Relaxed structures from a DFT study of Sn on Al's site in Al2O3 (R-3c)

They can include metastable forms, forms that only their symmetry keeps from distorting, and reference structures, such as a clean host or a free molecule. Many lattices were held, and may come from another functional.

A supercell with the defect (31 Al, 48 O and 1 Sn atoms, charge +1), relaxed in r2SCAN:
80
Lattice="-4.7539 -8.2341 0 -9.5079 0 0 -4.7539 -2.7447 -8.6536" pbc="T T T"
Al -14.262 -8.234 -8.414
Al -9.524 -8.179 -8.449
Al -7.17 -4.159 -8.45
Al -11.829 -4.13 -8.449
O -13.367 -9.6 -7.566
O -8.524 -9.481 -7.606
O -11.154 -8.363 -7.562
O -15.892 -8.326 -7.565
O -13.527 -6.775 -7.566
O -8.777 -6.735 -7.58
O -10.954 -5.499 -7.58
O -6.196 -5.478 -7.563
O -13.456 -4.346 -7.605
O -8.793 -4.231 -7.58
O -11.174 -2.625 -7.563
O -6.544 -2.64 -7.606
Sn -4.754 -2.745 -6.793
Al -11.869 -6.86 -6.731
Al -7.14 -6.85 -6.731
Al -9.514 -2.759 -6.731
Al -16.563 -9.553 -6.233
Al -11.969 -9.568 -6.233
Al -14.254 -5.582 -6.233
Al -9.508 -5.489 -6.249
O -14.963 -9.717 -5.394
O -10.299 -9.697 -5.359
O -12.629 -8.102 -5.394
O -7.864 -8.122 -5.405
O -15.194 -6.886 -5.394
O -10.43 -6.861 -5.41
O -12.608 -5.599 -5.404
O -7.859 -5.604 -5.411
O -5.47 -4.074 -5.36
O -10.235 -4.006 -5.411
O -8.051 -2.75 -5.404
O -12.754 -2.701 -5.359
Al -9.508 -8.211 -4.552
Al -11.864 -4.129 -4.552
Al -7.151 -4.129 -4.552
Al -14.262 -8.234 -4.539
Al -11.886 -6.859 -4.08
Al -7.132 -6.864 -4.08
Al -9.505 -2.745 -4.08
Al -4.754 -2.744 -4.006
O -10.97 -8.228 -3.235
O -6.209 -8.234 -3.236
O -13.534 -6.973 -3.236
O -8.782 -6.97 -3.246
O -11.154 -5.376 -3.247
O -6.405 -5.384 -3.235
O -8.588 -4.12 -3.247
O -3.825 -4.117 -3.24
O -11.149 -2.853 -3.234
O -6.406 -2.862 -3.239
O -8.781 -1.258 -3.236
O -4.03 -1.253 -3.24
Al -9.508 -5.489 -2.408
Al -4.749 -5.494 -2.411
Al -7.137 -1.374 -2.411
Al -2.375 -1.366 -2.411
Al -14.262 -8.234 -1.918
Al -9.511 -8.23 -1.926
Al -11.88 -4.116 -1.926
Al -7.133 -4.122 -1.926
O -7.869 -8.351 -1.098
O -12.619 -8.344 -1.058
O -5.482 -6.758 -1.058
O -10.231 -6.749 -1.084
O -12.804 -5.479 -1.097
O -8.056 -5.486 -1.084
O -10.237 -4.236 -1.084
O -5.483 -4.226 -1.087
O -7.851 -2.641 -1.098
O -3.109 -2.637 -1.088
O -10.423 -1.369 -1.058
O -5.671 -1.374 -1.087
Al -7.16 -6.856 -0.265
Al -11.865 -6.84 -0.265
Al -9.499 -2.773 -0.264
Al -4.754 -2.745 -0.241

A supercell with the defect (63 Al, 96 O and 1 Sn atoms, charge +1), relaxed in r2SCAN:
160
Lattice="9.5079 -5.4894 -4.3268 0 10.9788 -4.3268 9.5079 5.4894 4.3268" pbc="T T T"
Sn 9.508 5.489 -6.791
Al 9.515 2.652 -6.238
Al 7.047 6.901 -6.238
Al 11.961 6.914 -6.238
O 8.577 1.349 -5.402
O 6.403 2.631 -5.408
O 11.16 2.636 -5.408
O 8.791 4.163 -5.359
O 6.21 5.485 -5.408
O 11.015 5.532 -5.359
O 4.028 6.748 -5.41
O 8.717 6.774 -5.359
O 13.559 6.754 -5.402
O 11.153 8.347 -5.408
O 6.387 8.366 -5.402
Al 9.514 0.005 -4.559
Al 4.755 8.226 -4.559
Al 14.254 8.237 -4.559
Al 7.108 4.104 -4.544
Al 11.908 4.104 -4.544
Al 9.507 8.26 -4.544
Al 9.488 -2.687 -4.127
Al 7.126 1.366 -4.081
Al 11.887 1.37 -4.087
Al 4.751 5.489 -4.087
Al 14.27 5.488 -4.081
Al 2.437 9.594 -4.127
Al 7.128 9.614 -4.081
Al 11.886 9.609 -4.087
Al 16.598 9.561 -4.127
Al 9.508 5.489 -3.997
O 10.492 -3.991 -3.281
O 10.235 -1.247 -3.251
O 3.31 8.227 -3.251
O 0.805 9.377 -3.281
O 14.978 9.488 -3.251
O 17.226 11.082 -3.281
O 7.859 -2.871 -3.237
O 5.484 -1.259 -3.246
O 8.052 -0.002 -3.244
O 12.806 0.003 -3.249
O 5.48 1.261 -3.246
O 10.235 1.267 -3.248
O 3.108 2.856 -3.248
O 7.855 2.851 -3.238
O 12.613 2.854 -3.245
O 5.673 4.118 -3.245
O 10.435 4.115 -3.232
O 15.183 4.115 -3.246
O 3.107 5.376 -3.249
O 7.854 5.373 -3.232
O 12.62 5.377 -3.238
O 5.487 6.97 -3.248
O 10.234 6.98 -3.232
O 14.991 6.974 -3.244
O 8.049 8.24 -3.238
O 12.801 8.23 -3.248
O 17.572 8.241 -3.237
O 5.48 9.495 -3.244
O 10.237 9.496 -3.245
O 3.092 11.098 -3.237
O 7.86 11.091 -3.246
O 12.61 11.089 -3.249
Al 7.131 -1.362 -2.402
Al 11.883 -1.356 -2.408
Al 4.753 2.746 -2.407
Al 9.506 2.74 -2.395
Al 14.261 2.743 -2.407
Al 2.391 6.855 -2.408
Al 7.127 6.866 -2.395
Al 11.89 6.862 -2.395
Al 16.629 6.857 -2.402
Al 4.763 10.973 -2.402
Al 9.51 10.978 -2.407
Al 14.248 10.97 -2.408
Al 4.76 0.001 -1.93
Al 9.505 0.004 -1.92
Al 14.254 0.001 -1.932
Al 2.381 4.123 -1.932
Al 7.129 4.115 -1.909
Al 11.887 4.117 -1.909
Al 16.634 4.122 -1.93
Al 4.759 8.234 -1.92
Al 9.507 8.236 -1.909
Al 14.259 8.23 -1.92
Al 7.129 12.345 -1.93
Al 11.888 12.344 -1.932
O 3.84 -1.373 -1.085
O 8.585 -1.371 -1.082
O 13.337 -1.373 -1.083
O 1.643 -0.107 -1.061
O 6.404 -0.107 -1.083
O 11.155 -0.111 -1.086
O 15.899 -0.117 -1.1
O 4.035 1.484 -1.086
O 8.78 1.484 -1.08
O 13.531 1.485 -1.087
O 18.286 1.476 -1.061
O 6.212 2.745 -1.079
O 10.963 2.745 -1.079
O 1.457 2.757 -1.1
O 15.712 2.752 -1.086
O 4.028 4.007 -1.086
O 8.78 4.006 -1.078
O 13.533 4.007 -1.079
O 18.284 4.012 -1.085
O 1.65 5.604 -1.083
O 6.404 5.602 -1.079
O 11.156 5.601 -1.078
O 15.906 5.6 -1.083
O 3.834 6.863 -1.086
O 8.587 6.861 -1.078
O 13.34 6.861 -1.08
O 6.403 8.122 -1.08
O 11.157 8.121 -1.079
O 4.028 9.719 -1.082
O 8.779 9.716 -1.079
O 13.534 9.716 -1.086
O 6.213 10.976 -1.083
O 10.964 10.976 -1.086
O 8.776 12.231 -1.086
O 6.399 13.828 -1.085
O 11.167 13.827 -1.1
O 8.594 15.098 -1.061
Al 2.402 1.397 -0.269
Al 16.604 1.382 -0.269
Al 9.517 13.689 -0.269
Al 7.133 1.372 -0.242
Al 11.883 1.372 -0.245
Al 4.755 5.491 -0.245
Al 9.508 5.489 -0.239
Al 14.261 5.491 -0.242
Al 7.129 9.605 -0.242
Al 11.886 9.605 -0.245
Al 9.508 2.743 0.242
Al 4.77 2.752 0.236
Al 14.247 2.755 0.236
Al 7.129 6.862 0.242
Al 11.886 6.863 0.242
Al 9.506 10.961 0.236
O 5.675 1.37 1.081
O 10.427 1.37 1.079
O 15.155 1.387 1.084
O 3.131 2.65 1.084
O 7.86 2.636 1.086
O 12.609 2.633 1.075
O 5.484 4.232 1.075
O 10.233 4.229 1.086
O 8.054 5.492 1.086
O 12.803 5.489 1.086
O 10.237 6.747 1.086
O 5.48 6.753 1.079
O 7.861 8.343 1.086
O 10.431 9.603 1.075
O 7.856 10.868 1.081
O 10.237 12.431 1.084
Al 7.127 4.122 1.907
Al 11.882 4.111 1.907
Al 9.514 8.235 1.907
Al 9.508 5.489 2.396

A supercell with the defect (31 Al, 48 O and 1 Sn atoms, charge +1), relaxed in HSE06:
80
Lattice="-4.7509 -8.2288 0 -9.5018 0 0 -4.7509 -2.7429 -8.6486" pbc="T T T"
Al -14.253 -8.229 -8.409
Al -9.519 -8.174 -8.445
Al -7.166 -4.156 -8.445
Al -11.822 -4.127 -8.445
O -13.358 -9.594 -7.563
O -8.522 -9.48 -7.602
O -11.147 -8.357 -7.56
O -15.883 -8.321 -7.562
O -13.519 -6.769 -7.563
O -8.772 -6.731 -7.577
O -10.947 -5.495 -7.577
O -6.192 -5.475 -7.56
O -13.45 -4.337 -7.601
O -8.787 -4.229 -7.577
O -11.167 -2.623 -7.56
O -6.534 -2.639 -7.602
Sn -4.752 -2.743 -6.789
Al -11.862 -6.855 -6.73
Al -7.137 -6.846 -6.73
Al -9.507 -2.758 -6.73
Al -11.962 -9.561 -6.23
Al -16.552 -9.547 -6.23
Al -14.245 -5.579 -6.23
Al -9.502 -5.486 -6.246
O -14.953 -9.711 -5.392
O -10.291 -9.692 -5.36
O -12.621 -8.097 -5.393
O -7.86 -8.117 -5.404
O -15.185 -6.882 -5.392
O -10.424 -6.857 -5.409
O -12.601 -5.596 -5.403
O -7.854 -5.6 -5.409
O -5.467 -4.068 -5.361
O -10.229 -4.003 -5.41
O -12.749 -2.7 -5.36
O -8.046 -2.749 -5.403
Al -9.503 -8.206 -4.552
Al -11.858 -4.126 -4.552
Al -7.146 -4.127 -4.552
Al -14.253 -8.229 -4.539
Al -11.879 -6.854 -4.078
Al -7.129 -6.86 -4.078
Al -9.499 -2.743 -4.078
Al -4.751 -2.742 -4.004
O -10.963 -8.223 -3.235
O -6.205 -8.229 -3.236
O -13.526 -6.969 -3.235
O -8.776 -6.965 -3.246
O -11.147 -5.372 -3.247
O -6.402 -5.38 -3.235
O -8.583 -4.118 -3.247
O -3.823 -4.114 -3.239
O -11.142 -2.852 -3.234
O -6.402 -2.86 -3.239
O -8.775 -1.258 -3.236
O -4.028 -1.252 -3.239
Al -9.502 -5.486 -2.409
Al -4.747 -5.491 -2.412
Al -7.133 -1.373 -2.412
Al -2.374 -1.365 -2.412
Al -14.253 -8.229 -1.918
Al -9.505 -8.225 -1.925
Al -11.872 -4.114 -1.925
Al -7.129 -4.119 -1.925
O -12.611 -8.339 -1.059
O -7.864 -8.346 -1.098
O -5.479 -6.754 -1.06
O -10.225 -6.745 -1.085
O -12.796 -5.476 -1.098
O -8.052 -5.483 -1.084
O -10.23 -4.233 -1.084
O -5.479 -4.223 -1.088
O -7.847 -2.639 -1.099
O -3.107 -2.635 -1.089
O -10.417 -1.368 -1.059
O -5.668 -1.373 -1.088
Al -7.155 -6.852 -0.267
Al -11.858 -6.836 -0.267
Al -9.493 -2.771 -0.266
Al -4.751 -2.743 -0.243

A supercell with the defect (31 Al, 48 O and 1 Sn atoms, charge +1), relaxed in PBEsol:
80
Lattice="-4.7727 -8.2666 0 -9.5455 0 0 -4.7727 -2.7555 -8.6721" pbc="T T T"
Al -9.564 -8.211 -8.466
Al -7.199 -4.177 -8.466
Al -11.875 -4.145 -8.466
Al -14.319 -8.266 -8.431
O -13.418 -9.639 -7.585
O -8.555 -9.516 -7.619
O -15.957 -8.36 -7.584
O -11.199 -8.398 -7.58
O -13.582 -6.799 -7.585
O -8.813 -6.76 -7.598
O -10.996 -5.521 -7.598
O -6.218 -5.5 -7.581
O -13.508 -4.367 -7.618
O -8.829 -4.249 -7.598
O -11.22 -2.633 -7.581
O -6.574 -2.649 -7.619
Al -11.917 -6.887 -6.75
Al -7.169 -6.877 -6.75
Al -9.552 -2.77 -6.75
Sn -4.774 -2.755 -6.816
Al -9.546 -5.511 -6.261
Al -16.63 -9.592 -6.244
Al -12.016 -9.607 -6.244
Al -14.31 -5.602 -6.244
O -15.021 -9.757 -5.407
O -10.34 -9.739 -5.37
O -7.894 -8.151 -5.418
O -12.678 -8.132 -5.408
O -15.256 -6.914 -5.407
O -10.473 -6.889 -5.424
O -12.657 -5.624 -5.417
O -7.889 -5.627 -5.424
O -5.489 -4.088 -5.372
O -10.276 -4.02 -5.425
O -8.086 -2.761 -5.417
O -12.808 -2.71 -5.371
Al -14.319 -8.267 -4.554
Al -9.545 -8.244 -4.566
Al -11.913 -4.146 -4.567
Al -7.179 -4.145 -4.567
Al -11.933 -6.886 -4.087
Al -7.161 -6.891 -4.087
Al -9.543 -2.756 -4.087
Al -4.773 -2.755 -4.018
O -8.817 -6.998 -3.254
O -11.199 -5.396 -3.255
O -8.621 -4.136 -3.255
O -11.011 -8.261 -3.244
O -6.232 -8.266 -3.244
O -13.588 -7.003 -3.244
O -6.432 -5.403 -3.244
O -3.838 -4.133 -3.249
O -11.194 -2.866 -3.243
O -6.433 -2.875 -3.248
O -8.817 -1.262 -3.244
O -4.048 -1.255 -3.249
Al -9.546 -5.511 -2.418
Al -4.768 -5.516 -2.421
Al -7.166 -1.38 -2.421
Al -2.385 -1.372 -2.421
Al -14.319 -8.267 -1.92
Al -9.548 -8.263 -1.929
Al -11.928 -4.133 -1.929
Al -7.162 -4.137 -1.929
O -12.668 -8.379 -1.06
O -7.898 -8.386 -1.1
O -10.27 -6.775 -1.088
O -5.503 -6.784 -1.061
O -12.858 -5.501 -1.1
O -8.091 -5.507 -1.088
O -10.277 -4.255 -1.088
O -5.504 -4.244 -1.093
O -7.882 -2.649 -1.101
O -3.121 -2.647 -1.093
O -10.466 -1.374 -1.06
O -5.695 -1.379 -1.092
Al -11.911 -6.868 -0.27
Al -7.189 -6.882 -0.27
Al -9.537 -2.785 -0.269
Al -4.773 -2.756 -0.247
